Relaxed structures: MoSTe

Sheets with different numbers of (0001) layers were taken from layered MoSTe, stacked as in the bulk. Each sheet stands free in vacuum, and its atoms and in-plane lattice relaxed.

A sheet of MoSTe (P63mc), 2 layers, relaxed in r2SCAN+D3(BJ):
6
Lattice="3.3502 0 0 -1.6751 2.9013 0 0 0 22.7772" pbc="T T F"
S 0 1.934 6.396
Mo 1.675 0.967 7.861
Te 0 1.934 9.752
S 1.675 0.967 13.017
Mo 0 1.934 14.485
Te 1.675 0.967 16.372

A sheet of MoSTe (P63mc), 3 layers, relaxed in r2SCAN+D3(BJ):
9
Lattice="3.3524 0 0 -1.6762 2.9033 0 0 0 29.1595" pbc="T T F"
S 0 1.936 6.304
Mo 1.676 0.968 7.761
Te 0 1.936 9.655
S 1.676 0.968 12.899
Mo 0 1.936 14.363
Te 1.676 0.968 16.253
S 0 1.936 19.5
Mo 1.676 0.968 20.961
Te 0 1.936 22.847
